Relaxed structures: As2Te3

Sheets with different numbers of (100) layers were taken from layered As2Te3, stacked as in the bulk. Each sheet stands free in vacuum, and its atoms and in-plane lattice relaxed.

A sheet of As2Te3 (C2/m), 1 layer, relaxed in PBE+D3(BJ):
10
Lattice="3.9925 0 0 0 9.9718 0 0 0 19.2421" pbc="T T F"
Te 0 2.772 6.588
As 1.996 4.183 7.848
Te 1.996 9.441 7.814
As 0 1.074 8.961
Te 0 6.316 9.085
Te 1.996 2.873 10.157
As 1.996 8.115 10.281
As 0 5.006 11.394
Te 0 9.72 11.428
Te 1.996 6.417 12.655

A sheet of As2Te3 (C2/m), 2 layers, relaxed in PBE+D3(BJ):
20
Lattice="4.0055 0 0 0 9.8092 0 0 0 26.239" pbc="T T F"
Te 0 2.707 6.495
As 2.003 4.137 7.72
Te 2.003 9.214 7.789
As 0 1.028 8.893
Te 0 6.146 9.142
Te 2.003 2.861 10.062
As 2.003 7.945 10.3
As 0 4.805 11.449
Te 0 9.595 11.396
Te 2.003 6.262 12.691
Te 2.003 2.007 13.548
As 0 3.464 14.79
Te 0 8.483 14.843
As 2.003 0.324 15.939
Te 2.003 5.408 16.177
Te 0 2.123 17.097
As 0 7.241 17.346
Te 2.003 8.865 18.45
As 2.003 4.132 18.519
Te 0 5.562 19.745

A sheet of As2Te3 (C2/m), 3 layers, relaxed in PBE+D3(BJ):
30
Lattice="4.0112 0 0 0 9.7936 0 0 0 33.236" pbc="T T F"
Te 0 2.715 6.493
As 2.006 4.146 7.714
Te 2.006 9.209 7.789
As 0 1.038 8.894
Te 0 6.146 9.145
Te 2.006 2.871 10.059
As 2.006 7.938 10.302
Te 0 9.587 11.397
As 0 4.8 11.451
Te 2.006 6.26 12.692
Te 2.006 1.98 13.505
As 0 3.445 14.728
Te 0 8.452 14.824
As 2.006 0.305 15.916
Te 2.006 5.353 16.167
Te 0 2.134 17.069
As 0 7.182 17.32
Te 2.006 8.829 18.412
As 2.006 4.042 18.508
Te 0 5.507 19.731
Te 0 1.227 20.544
As 2.006 2.687 21.785
Te 2.006 7.693 21.839
As 0 9.343 22.934
Te 0 4.616 23.176
Te 2.006 1.341 24.091
As 2.006 6.449 24.342
Te 0 8.072 25.446
As 0 3.341 25.522
Te 2.006 4.772 26.743

A sheet of As2Te3 (C2/m), 4 layers, relaxed in PBE+D3(BJ):
40
Lattice="4.015 0 0 0 9.7913 0 0 0 40.2329" pbc="T T F"
Te 0 2.728 6.514
As 2.007 4.158 7.733
Te 2.007 9.221 7.811
As 0 1.05 8.915
Te 0 6.156 9.164
Te 2.007 2.884 10.08
As 2.007 7.945 10.321
Te 0 9.594 11.416
As 0 4.809 11.47
Te 2.007 6.268 12.711
Te 2.007 1.988 13.512
As 0 3.452 14.729
Te 0 8.46 14.834
As 2.007 0.312 15.928
Te 2.007 5.357 16.176
Te 0 2.146 17.076
As 0 7.181 17.325
Te 2.007 8.827 18.417
As 2.007 4.044 18.518
Te 0 5.512 19.738
Te 0 1.205 20.495
As 2.007 2.673 21.715
Te 2.007 7.681 21.816
As 0 9.327 22.908
Te 0 4.57 23.157
Te 2.007 1.36 24.057
As 2.007 6.404 24.305
Te 0 8.048 25.399
As 0 3.264 25.504
Te 2.007 4.728 26.721
Te 2.007 0.449 27.522
As 0 1.908 28.763
Te 0 6.914 28.817
As 2.007 8.563 29.912
Te 2.007 3.833 30.153
Te 0 0.56 31.069
As 0 5.667 31.318
Te 2.007 7.287 32.422
As 2.007 2.559 32.5
Te 0 3.989 33.719
